Relaxed structures: TaSe2

A uniaxial stress strained TaSe2 along [1-100]. Positive strain is tensile. The atoms and the rest of the lattice relaxed, so that the only stress is the imposed one.

TaSe2 (P-3m1), relaxed in vdW-DF3-opt2 (Quantum ESPRESSO):
{"group": "P-3m1", "cell": {"a": 3.464, "c": 6.259}, "sites": [["Se", "2d", "1/3", "2/3", 0.2657], ["Ta", "1a", 0, 0, 0]]}

TaSe2 (P-3m1), relaxed in sX-LDA (VASP):
{"group": "P-3m1", "cell": {"a": 3.417, "c": 6.2}, "sites": [["Se", "2d", "1/3", "2/3", 0.262], ["Ta", "1a", 0, 0, 0]]}

TaSe2 (P-3m1), relaxed in rev-vdW-DF2 (CP2K):
{"group": "P-3m1", "cell": {"a": 3.489, "c": 6.312}, "sites": [["Se", "2d", "1/3", "2/3", 0.2627], ["Ta", "1a", 0, 0, 0]]}

TaSe2 (P-3m1), -2% uniaxial strain along [1-100], relaxed in r2SCAN+D3(BJ) (our DFT code):
{"group": "C2/m", "cell": {"a": 5.91, "b": 3.497, "c": 6.304, "beta": 90.62}, "sites": [["Se", "4i", 0.167, 0.5, 0.2609], ["Ta", "2a", 0, 0, 0]]}

TaSe2 (P-3m1), -2% uniaxial strain along [1-100], relaxed in rVV10 (our DFT code):
{"group": "C2/m", "cell": {"a": 5.991, "b": 3.542, "c": 6.361, "beta": 90.57}, "sites": [["Se", "4i", 0.1668, 0.5, 0.2643], ["Ta", "2a", 0, 0, 0]]}

TaSe2 (P-3m1), -2% uniaxial strain along [1-100], relaxed in LDA (GPAW):
{"group": "C2/m", "cell": {"a": 5.773, "b": 3.415, "c": 6.116, "beta": 90.58}, "sites": [["Se", "4i", 0.1668, 0.5, 0.2722], ["Ta", "2a", 0, 0, 0]]}

TaSe2 (P-3m1), -2% uniaxial strain along [1-100], relaxed in r2SCAN+rVV10 (our DFT code):
{"group": "C2/m", "cell": {"a": 5.916, "b": 3.5, "c": 6.328, "beta": 90.63}, "sites": [["Se", "4i", 0.1671, 0.5, 0.2602], ["Ta", "2a", 0, 0, 0]]}

TaSe2 (P-3m1), -2% uniaxial strain along [1-100], relaxed in HSE06+D3(BJ) (our DFT code):
{"group": "C2/m", "cell": {"a": 5.785, "b": 3.419, "c": 6.048, "beta": 90.57}, "sites": [["Se", "4i", 0.1669, 0.5, 0.2752], ["Ta", "2a", 0, 0, 0]]}

TaSe2 (P-3m1), -2% uniaxial strain along [1-100], relaxed in rev-vdW-DF2 (CP2K):
{"group": "C2/m", "cell": {"a": 5.922, "b": 3.502, "c": 6.343, "beta": 90.65}, "sites": [["Se", "4i", 0.1671, 0.5, 0.2633], ["Ta", "2a", 0, 0, 0]]}

TaSe2 (P-3m1), -1% uniaxial strain along [1-100], relaxed in r2SCAN+D3(BJ) (our DFT code):
{"group": "C2/m", "cell": {"a": 5.97, "b": 3.489, "c": 6.292, "beta": 90.31}, "sites": [["Se", "4i", 0.1668, 0.5, 0.2606], ["Ta", "2a", 0, 0, 0]]}

TaSe2 (P-3m1), -1% uniaxial strain along [1-100], relaxed in rVV10 (our DFT code):
{"group": "C2/m", "cell": {"a": 6.052, "b": 3.536, "c": 6.345, "beta": 90.28}, "sites": [["Se", "4i", 0.1667, 0.5, 0.264], ["Ta", "2a", 0, 0, 0]]}

TaSe2 (P-3m1), -1% uniaxial strain along [1-100], relaxed in LDA (GPAW):
{"group": "C2/m", "cell": {"a": 5.832, "b": 3.407, "c": 6.1, "beta": 90.29}, "sites": [["Se", "4i", 0.1667, 0.5, 0.272], ["Ta", "2a", 0, 0, 0]]}

TaSe2 (P-3m1), -1% uniaxial strain along [1-100], relaxed in r2SCAN+rVV10 (our DFT code):
{"group": "C2/m", "cell": {"a": 5.976, "b": 3.492, "c": 6.315, "beta": 90.3}, "sites": [["Se", "4i", 0.1668, 0.5, 0.2598], ["Ta", "2a", 0, 0, 0]]}

TaSe2 (P-3m1), -1% uniaxial strain along [1-100], relaxed in HSE06+D3(BJ) (our DFT code):
{"group": "C2/m", "cell": {"a": 5.844, "b": 3.413, "c": 6.033, "beta": 90.24}, "sites": [["Se", "4i", 0.1666, 0.5, 0.2748], ["Ta", "2a", 0, 0, 0]]}

TaSe2 (P-3m1), -1% uniaxial strain along [1-100], relaxed in rev-vdW-DF2 (CP2K):
{"group": "C2/m", "cell": {"a": 5.983, "b": 3.495, "c": 6.327, "beta": 90.29}, "sites": [["Se", "4i", 0.1668, 0.5, 0.263], ["Ta", "2a", 0, 0, 0]]}

TaSe2 (P-3m1), +1% uniaxial strain along [1-100], relaxed in r2SCAN+D3(BJ) (our DFT code):
{"group": "C2/m", "cell": {"a": 6.091, "b": 3.476, "c": 6.266, "beta": 90.26}, "sites": [["Se", "4i", 0.1667, 0.5, 0.7403], ["Ta", "2a", 0, 0, 0]]}

TaSe2 (P-3m1), +1% uniaxial strain along [1-100], relaxed in rVV10 (our DFT code):
{"group": "C2/m", "cell": {"a": 6.174, "b": 3.523, "c": 6.312, "beta": 90.24}, "sites": [["Se", "4i", 0.1668, 0.5, 0.7367], ["Ta", "2a", 0, 0, 0]]}

TaSe2 (P-3m1), +1% uniaxial strain along [1-100], relaxed in LDA (GPAW):
{"group": "C2/m", "cell": {"a": 5.95, "b": 3.395, "c": 6.068, "beta": 90.25}, "sites": [["Se", "4i", 0.1668, 0.5, 0.7287], ["Ta", "2a", 0, 0, 0]]}

TaSe2 (P-3m1), +1% uniaxial strain along [1-100], relaxed in r2SCAN+rVV10 (our DFT code):
{"group": "C2/m", "cell": {"a": 6.096, "b": 3.479, "c": 6.288, "beta": 90.26}, "sites": [["Se", "4i", 0.1667, 0.5, 0.741], ["Ta", "2a", 0, 0, 0]]}

TaSe2 (P-3m1), +1% uniaxial strain along [1-100], relaxed in HSE06+D3(BJ) (our DFT code):
{"group": "C2/m", "cell": {"a": 5.962, "b": 3.403, "c": 6.011, "beta": 90.25}, "sites": [["Se", "4i", 0.1667, 0.5, 0.7261], ["Ta", "2a", 0, 0, 0]]}

TaSe2 (P-3m1), +1% uniaxial strain along [1-100], relaxed in rev-vdW-DF2 (CP2K):
{"group": "C2/m", "cell": {"a": 6.103, "b": 3.483, "c": 6.296, "beta": 90.26}, "sites": [["Se", "4i", 0.1667, 0.5, 0.7376], ["Ta", "2a", 0, 0, 0]]}

TaSe2 (P-3m1), +2% uniaxial strain along [1-100], relaxed in r2SCAN+D3(BJ) (our DFT code):
{"group": "C2/m", "cell": {"a": 6.151, "b": 3.469, "c": 6.253, "beta": 90.5}, "sites": [["Se", "4i", 0.1668, 0.5, 0.7408], ["Ta", "2a", 0, 0, 0]]}

TaSe2 (P-3m1), +2% uniaxial strain along [1-100], relaxed in rVV10 (our DFT code):
{"group": "C2/m", "cell": {"a": 6.235, "b": 3.518, "c": 6.295, "beta": 90.47}, "sites": [["Se", "4i", 0.167, 0.5, 0.7371], ["Ta", "2a", 0, 0, 0]]}

TaSe2 (P-3m1), +2% uniaxial strain along [1-100], relaxed in vdW-DF3-opt2 (Quantum ESPRESSO):
{"group": "C2/m", "cell": {"a": 6.118, "b": 3.452, "c": 6.23, "beta": 90.48}, "sites": [["Se", "4i", 0.167, 0.5, 0.7351], ["Ta", "2a", 0, 0, 0]]}

TaSe2 (P-3m1), +2% uniaxial strain along [1-100], relaxed in LDA (GPAW):
{"group": "C2/m", "cell": {"a": 6.009, "b": 3.39, "c": 6.053, "beta": 90.48}, "sites": [["Se", "4i", 0.167, 0.5, 0.7291], ["Ta", "2a", 0, 0, 0]]}

TaSe2 (P-3m1), +2% uniaxial strain along [1-100], relaxed in r2SCAN+rVV10 (our DFT code):
{"group": "C2/m", "cell": {"a": 6.157, "b": 3.472, "c": 6.273, "beta": 90.5}, "sites": [["Se", "4i", 0.1668, 0.5, 0.7414], ["Ta", "2a", 0, 0, 0]]}

TaSe2 (P-3m1), +2% uniaxial strain along [1-100], relaxed in sX-LDA (VASP):
{"group": "C2/m", "cell": {"a": 6.036, "b": 3.406, "c": 6.173, "beta": 90.37}, "sites": [["Se", "4i", 0.1671, 0.5, 0.7389], ["Ta", "2a", 0, 0, 0]]}

TaSe2 (P-3m1), +2% uniaxial strain along [1-100], relaxed in HSE06+D3(BJ) (our DFT code):
{"group": "C2/m", "cell": {"a": 6.021, "b": 3.398, "c": 5.999, "beta": 90.48}, "sites": [["Se", "4i", 0.1667, 0.5, 0.7266], ["Ta", "2a", 0, 0, 0]]}

TaSe2 (P-3m1), +2% uniaxial strain along [1-100], relaxed in rev-vdW-DF2 (CP2K):
{"group": "C2/m", "cell": {"a": 6.164, "b": 3.477, "c": 6.28, "beta": 90.49}, "sites": [["Se", "4i", 0.1668, 0.5, 0.738], ["Ta", "2a", 0, 0, 0]]}

TaSe2 (P-3m1), +2% uniaxial strain along [1-100], other dimensions held, relaxed in r2SCAN+D3(BJ) (our DFT code):
{"group": "C2/m", "cell": {"a": 6.151, "b": 3.482, "c": 6.279, "beta": 90.0}, "sites": [["Se", "4i", 0.1687, 0.5, 0.7422], ["Ta", "2a", 0, 0, 0]]}

TaSe2 (P-3m1), +2% uniaxial strain along [1-100], other dimensions held, relaxed in rVV10 (our DFT code):
{"group": "C2/m", "cell": {"a": 6.235, "b": 3.529, "c": 6.328, "beta": 90.0}, "sites": [["Se", "4i", 0.1687, 0.5, 0.7387], ["Ta", "2a", 0, 0, 0]]}

TaSe2 (P-3m1), +2% uniaxial strain along [1-100], other dimensions held, relaxed in LDA (GPAW):
{"group": "C2/m", "cell": {"a": 6.009, "b": 3.401, "c": 6.085, "beta": 90.0}, "sites": [["Se", "4i", 0.1687, 0.5, 0.7307], ["Ta", "2a", 0, 0, 0]]}

TaSe2 (P-3m1), +2% uniaxial strain along [1-100], other dimensions held, relaxed in r2SCAN+rVV10 (our DFT code):
{"group": "C2/m", "cell": {"a": 6.157, "b": 3.485, "c": 6.302, "beta": 90.0}, "sites": [["Se", "4i", 0.1686, 0.5, 0.7429], ["Ta", "2a", 0, 0, 0]]}

TaSe2 (P-3m1), +2% uniaxial strain along [1-100], other dimensions held, relaxed in HSE06+D3(BJ) (our DFT code):
{"group": "C2/m", "cell": {"a": 6.021, "b": 3.408, "c": 6.024, "beta": 90.0}, "sites": [["Se", "4i", 0.1685, 0.5, 0.7279], ["Ta", "2a", 0, 0, 0]]}

TaSe2 (P-3m1), +2% uniaxial strain along [1-100], other dimensions held, relaxed in rev-vdW-DF2 (CP2K):
{"group": "C2/m", "cell": {"a": 6.164, "b": 3.489, "c": 6.312, "beta": 90.0}, "sites": [["Se", "4i", 0.1687, 0.5, 0.7396], ["Ta", "2a", 0, 0, 0]]}
